Cubic Pr2Pd9Ni12Ge6 from first principles

The starting structure is that of Ce2Pd21Si6 (Fm-3m), with Ce replaced by Pr, the Pd on one of its sites replaced by Ni, and Si replaced by Ge.

Method
VASP relaxed the atoms and the lattice in PBE, with PBE PAW potentials (Ni_pv, Ge_d, Pd, Pr_3), a 520 eV cutoff, Gaussian smearing of 0.1 eV and 4×4×4 k-points along the computed cell's own vectors. The spins are collinear and spin–orbit coupling is left out, so no moment has an orbital part. An atom's moment is the part within a sphere round it, so the atoms' moments needn't add up to the cell's.

Computing times, on virtual CPUs of a shared server
Method | k-points | Work | Runs | Total CPU time
PBE (VASP) | 4×4×4 | 1 cell of 29 atoms, relaxed | 4 | 8.1 h
A total includes any relaxation, mostly from another method's geometry, and further runs for band edges, spin states, other properties or references, whose cells and meshes can differ.

The 4f electrons of Pr are frozen in the core, as in Pr³⁺, so no computed moment includes theirs. By Hund's rules the free ion has 3.2 μB, from spin and orbit together, and a crystal's field can lower that. The PBE formation energy is against the pure elements, each relaxed by the same method, and has no fitted corrections. In a test on known compounds, such values lay typically 0.05 eV per atom from measured enthalpies, and over 0.18 in one case of ten. It doesn't show whether the crystal is stable against other compounds.

Results
Net spin moment of the 29-atom cell, without the 4f electrons of Pr: PBE gives 0.00 μB
Formation energy: PBE gives −0.305 eV/atom
Volume: PBE gives 14.96 Å³ per atom

In PBE the state given has no atom with a moment of 0.1 μB or more, and no gap or one of under 0.1 eV. Its spins started with sizes of 1.5 μB on Ni. The crystal was first relaxed from a start with parallel spins, and two other patterns of signs were then tried at that geometry. Both ended with much the same moments as the first. An order that wasn't tried may lie lower. The relaxation kept the symmetry of the atoms and their starting spins. Any distortions of under 0.02 Å were then averaged out.

Structure
The crystal is cubic, Fm-3m (No. 225), with a = 12.018 Å. These and the sites are of the conventional cell, and the computed one has 29 atoms.

Element | Site | Position | Spin moment in PBE, without the 4f electrons of Pr (μB)
Ni | 48h | 0, 0.1788, 0.1788 | 0.00
Ge | 24e | 0, 0, 0.2472 | 0.00
Pd | 4a | 0, 0, 0 | 0.00
Pd | 32f | 0.1170, 0.1170, 0.3830 | 0.00
Pr | 8c | 1/4, 1/4, 1/4 | 0.00